Orthorhombic Sc2MnNi2 from first principles

The starting structure is a calculated one from the Alexandria database (agm002238490).

Method
Structure relaxed by r2SCAN in the program VASP. Also run on that structure: LDA (Quantum ESPRESSO). Relaxed separately: PBEsol (VASP) and the machine-learned potential MACE-MPA-0.

Computing times, on virtual CPUs of a shared Intel Xeon server
Method | k-points | One run
r2SCAN (VASP) | 12×12×12 | not given
PBEsol (VASP) | 12×12×12 | not given
LDA (Quantum ESPRESSO) | 12×12×12 | 21 min on 16 CPUs
SCAN (VASP) | 12×12×12 | not given
MACE-MPA-0 | n/a | under 1 s on 1 CPU
PBEsol+DMFT (w2dynamics) | 10×10×10 | not given
One run is the wall time to compute the 5-atom cell from scratch, at fixed geometry with those k-points, plus any analysis of its bands, orbitals and charges, which differs between methods. DMFT's k-points and times are for primitive cells, which can have fewer atoms, and one run covers its bands and all the iterations of its loop.

r2SCAN tends to overstate a metal's moments. The formation energy's elemental references include antiferromagnetic fcc Mn. Optical values are for the mean permittivity over polarisations, from direct transitions, broadened by 0.1 eV or more, and lack excitons, local fields and phonons. They have a k-mesh of their own (20×20×20), which can leave them a few per cent off. Free electrons have Gaussian fillings of 0.2 eV here, and an assumed damping of 0.1 eV. In tests on known metals, the reflectance of orange or red light was typically 5 points off, but up to 30 in coloured ones such as copper and gold. In tests on known crystals, the index and extinction at 193 nm were typically 0.1 off, and at times 0.6. Bulk Sc2MnNi2 was computed with parallel spins. At its relaxed geometry under PBEsol, one antiparallel start ends about 35 meV per magnetic atom lower, so the moment, gap and stability given are not the ground state's. That test may not hold for r2SCAN, which finds much larger moments.

Structure
data_Sc2MnNi2
_symmetry_space_group_name_H-M 'Immm'
_symmetry_Int_Tables_number 71
_cell_length_a 4.111
_cell_length_b 5.209
_cell_length_c 7.555
_cell_angle_alpha 90
_cell_angle_beta 90
_cell_angle_gamma 90
loop_
_atom_site_label
_atom_site_fract_x
_atom_site_fract_y
_atom_site_fract_z
Sc1 0 0 0.2952
Mn1 0.5 0 0
Ni1 0 0.2733 0

Properties
Property | r2SCAN | PBEsol | MACE-MPA-0 | LDA
Formation energy (eV/atom) | −0.403 | −0.308 | −0.373 | n/a
Spin moment per atom (μB) | 0.74 | 0.56 | n/a | 0.66
Volume per atom (Å³) | 16.18 | 15.30 | 16.13 | n/a
Reflectance at 589 nm (%) | 51.2 | 56.5 | n/a | n/a
Refractive index at 589 nm | 3.03 | 3.15 | n/a | n/a
Extinction coefficient at 193 nm | 1.88 | 1.94 | n/a | n/a

It has no band gap in r2SCAN. Dynamical mean-field theory (PBEsol+DMFT in w2dynamics; U = 6 eV and J = 0.76 eV on Mn d; U = 8.5 eV and J = 0.93 eV on Ni d) describes the paramagnet at 600 K. Such results depend on U and J. The paramagnet is a bad metal, in which d electrons of Mn scatter too strongly to form quasiparticles, so it has no mass enhancement. It has unscreened d moments of up to 3.3 μB.

Stability
At 0 K, MACE-MPA-0 finds no imaginary vibration in a supercell of 40 atoms.